Relaxed structures: Sn2PtS2Se4

One point defect at a time was put into Sn2PtS2Se4: Se vacancy (site 3 of 4); S-on-Se antisite (site 3 of 4). The perfect cell has 63 atoms. Its lattice was held, and the atoms relaxed.

A neutral Se vacancy (site 3 of 4) in Sn2PtS2Se4 (P3m1), 63-atom cell, relaxed in r2SCAN+rVV10:
{"group": "P3", "cell": {"a": 9.872, "c": 17.551}, "sites": [["Pt", "1b", "1/3", "2/3", 0.6676], ["Pt", "3d", 0.0462, 0.2338, 0.6692], ["Pt", "3d", 0.4751, 0.3814, 0.668], ["S", "1c", "2/3", "1/3", 0.4349], ["S", "1c", "2/3", "1/3", 0.7337], ["S", "3d", 0.0957, 0.4765, 0.4343], ["S", "3d", 0.0958, 0.4775, 0.7326], ["S", "3d", 0.2332, 0.1869, 0.7324], ["S", "3d", 0.2361, 0.1889, 0.4349], ["Se", "1a", 0, 0, 0.26], ["Se", "1a", 0, 0, 0.8941], ["Se", "1c", "2/3", "1/3", 0.0777], ["Se", "3d", 0.0955, 0.476, 0.0774], ["Se", "3d", 0.1422, 0.7139, 0.2605], ["Se", "3d", 0.1423, 0.7179, 0.595], ["Se", "3d", 0.1424, 0.7133, 0.8939], ["Se", "3d", 0.2381, 0.1908, 0.0773], ["Se", "3d", 0.4249, 0.1427, 0.5958], ["Se", "3d", 0.4286, 0.1429, 0.8943], ["Se", "3d", 0.429, 0.143, 0.2608], ["Sn", "1b", "1/3", "2/3", 0.3511], ["Sn", "1b", "1/3", "2/3", 0.9853], ["Sn", "3d", 0.0474, 0.238, 0.9854], ["Sn", "3d", 0.0475, 0.2377, 0.3514], ["Sn", "3d", 0.4756, 0.3803, 0.3522], ["Sn", "3d", 0.4765, 0.3813, 0.9857]]}

A neutral Se vacancy (site 3 of 4) in Sn2PtS2Se4 (P3m1), 63-atom cell, relaxed in rVV10:
{"group": "P3", "cell": {"a": 10.134, "c": 16.986}, "sites": [["Pt", "1b", "1/3", "2/3", 0.6674], ["Pt", "3d", 0.0463, 0.2352, 0.6691], ["Pt", "3d", 0.4741, 0.3805, 0.6673], ["S", "1c", "2/3", "1/3", 0.4421], ["S", "1c", "2/3", "1/3", 0.7357], ["S", "3d", 0.0958, 0.4799, 0.7353], ["S", "3d", 0.0964, 0.4768, 0.4408], ["S", "3d", 0.2321, 0.186, 0.7336], ["S", "3d", 0.2343, 0.1876, 0.4415], ["Se", "1a", 0, 0, 0.2567], ["Se", "1a", 0, 0, 0.887], ["Se", "1c", "2/3", "1/3", 0.0818], ["Se", "3d", 0.0956, 0.4754, 0.0812], ["Se", "3d", 0.1417, 0.7116, 0.8873], ["Se", "3d", 0.1421, 0.7137, 0.2574], ["Se", "3d", 0.1431, 0.7191, 0.5914], ["Se", "3d", 0.2377, 0.1908, 0.0808], ["Se", "3d", 0.4245, 0.1418, 0.5922], ["Se", "3d", 0.429, 0.1434, 0.8881], ["Se", "3d", 0.4294, 0.1427, 0.2581], ["Sn", "1b", "1/3", "2/3", 0.3528], ["Sn", "1b", "1/3", "2/3", 0.984], ["Sn", "3d", 0.047, 0.2378, 0.9836], ["Sn", "3d", 0.0475, 0.2376, 0.3532], ["Sn", "3d", 0.4747, 0.3794, 0.3546], ["Sn", "3d", 0.477, 0.3817, 0.9848]]}

A neutral S-on-Se antisite (site 3 of 4) in Sn2PtS2Se4 (P3m1), 63-atom cell, relaxed in r2SCAN+rVV10:
{"group": "P3", "cell": {"a": 9.872, "c": 17.551}, "sites": [["Pt", "1b", "1/3", "2/3", 0.6666], ["Pt", "3d", 0.047, 0.2349, 0.6681], ["Pt", "3d", 0.4768, 0.3818, 0.6675], ["S", "1a", 0, 0, 0.6035], ["S", "1c", "2/3", "1/3", 0.4329], ["S", "1c", "2/3", "1/3", 0.7336], ["S", "3d", 0.0954, 0.4764, 0.4326], ["S", "3d", 0.0956, 0.4743, 0.7324], ["S", "3d", 0.2373, 0.1899, 0.4328], ["S", "3d", 0.2396, 0.1918, 0.7347], ["Se", "1a", 0, 0, 0.2585], ["Se", "1a", 0, 0, 0.8954], ["Se", "1c", "2/3", "1/3", 0.0788], ["Se", "3d", 0.095, 0.4759, 0.0789], ["Se", "3d", 0.1418, 0.7152, 0.5949], ["Se", "3d", 0.1426, 0.7142, 0.2587], ["Se", "3d", 0.143, 0.7139, 0.8957], ["Se", "3d", 0.238, 0.1904, 0.0786], ["Se", "3d", 0.4267, 0.1428, 0.5951], ["Se", "3d", 0.4287, 0.1428, 0.8956], ["Se", "3d", 0.4289, 0.143, 0.259], ["Sn", "1b", "1/3", "2/3", 0.3496], ["Sn", "1b", "1/3", "2/3", 0.9872], ["Sn", "3d", 0.0475, 0.2379, 0.3497], ["Sn", "3d", 0.0477, 0.2382, 0.9867], ["Sn", "3d", 0.4757, 0.3805, 0.3501], ["Sn", "3d", 0.4762, 0.381, 0.9869]]}

A neutral S-on-Se antisite (site 3 of 4) in Sn2PtS2Se4 (P3m1), 63-atom cell, relaxed in rVV10:
{"group": "P3", "cell": {"a": 10.134, "c": 16.986}, "sites": [["Pt", "1b", "1/3", "2/3", 0.6651], ["Pt", "3d", 0.047, 0.2346, 0.667], ["Pt", "3d", 0.477, 0.3819, 0.6662], ["S", "1a", 0, 0, 0.6002], ["S", "1c", "2/3", "1/3", 0.44], ["S", "1c", "2/3", "1/3", 0.7351], ["S", "3d", 0.0955, 0.4739, 0.7337], ["S", "3d", 0.0955, 0.4765, 0.4394], ["S", "3d", 0.2366, 0.1894, 0.4395], ["S", "3d", 0.2399, 0.1921, 0.7366], ["Se", "1a", 0, 0, 0.2555], ["Se", "1a", 0, 0, 0.8894], ["Se", "1c", "2/3", "1/3", 0.083], ["Se", "3d", 0.0946, 0.4753, 0.0833], ["Se", "3d", 0.1416, 0.7152, 0.5906], ["Se", "3d", 0.1423, 0.7139, 0.256], ["Se", "3d", 0.1433, 0.7135, 0.8899], ["Se", "3d", 0.2379, 0.1904, 0.0827], ["Se", "3d", 0.4265, 0.1429, 0.5908], ["Se", "3d", 0.4289, 0.1428, 0.8897], ["Se", "3d", 0.4292, 0.1433, 0.2565], ["Sn", "1b", "1/3", "2/3", 0.3516], ["Sn", "1b", "1/3", "2/3", 0.9869], ["Sn", "3d", 0.0474, 0.2377, 0.3518], ["Sn", "3d", 0.0477, 0.2383, 0.9855], ["Sn", "3d", 0.4754, 0.3802, 0.3526], ["Sn", "3d", 0.4761, 0.3809, 0.9859]]}
